Ba2SnGeF12 (C2/m)

This crystal was modelled from Ba2PbGeF12 (C2/m; itself made from BaGeF6 by substitution) by replacing Pb by Sn.

How was it computed?
The geometry is from PBEsol (GPAW, 600 eV cutoff) under symmetry constraints. Single-point runs followed with the hybrid HSE06@PBE (GPAW).

Computing times, on virtual CPUs of a shared server
Method | k-points | One run
PBEsol (GPAW) | 6×6×3 | 3.5 min on 6 CPUs
HSE06@PBE (GPAW) | 3×3×2 | 2.8 min on 4 CPUs
One run is the wall time to compute the 16-atom cell from scratch, at fixed geometry with those k-points, plus any analysis of its bands, orbitals and charges, which differs between methods.

Where are the atoms?
The crystal is monoclinic (C2/m). Its primitive cell in fractional coordinates:
a, b, c = 4.923, 4.923, 9.856 Å; α, β, γ = 98.1°, 98.1°, 98.06°
F 0.2642 0.9246 0.1315
F 0.9246 0.2642 0.1315
F 0.0691 0.7092 0.3544
F 0.7092 0.0691 0.3544
F 0.7346 0.7346 0.0372
F 0.2875 0.2875 0.4629
F 0.2908 0.9309 0.6456
F 0.9309 0.2908 0.6456
F 0.0754 0.7358 0.8685
F 0.7358 0.0754 0.8685
F 0.7125 0.7125 0.5371
F 0.2654 0.2654 0.9628
Ge 0 0 0
Ba 0.4947 0.4947 0.2431
Ba 0.5053 0.5053 0.7569
Sn 0 0 0.5

What is known of its stability?
At 0 K, the machine-learned potential PET-MAD-S 1.6 finds it unstable, with imaginary vibration at the zone centre (down to 59i cm⁻¹).

What does the calculation predict?
Band gap (eV): PBEsol gives 5.27, HSE06@PBE gives 7.72
Formation energy (eV/atom): PBEsol gives −3.101
Volume per atom (Å³): PBEsol gives 14.44
Harmonic-mean electron mass (m_e): PBEsol gives 0.668

In PBEsol the gap is direct; the valence edge is mainly F p; the conduction edge is mainly Sn s and F p. Local-orbital BLYP in the program SIESTA disagrees on the volume per atom, giving 15.96 Å³. mBJ in the program VASP has no result, as it failed a test of convergence.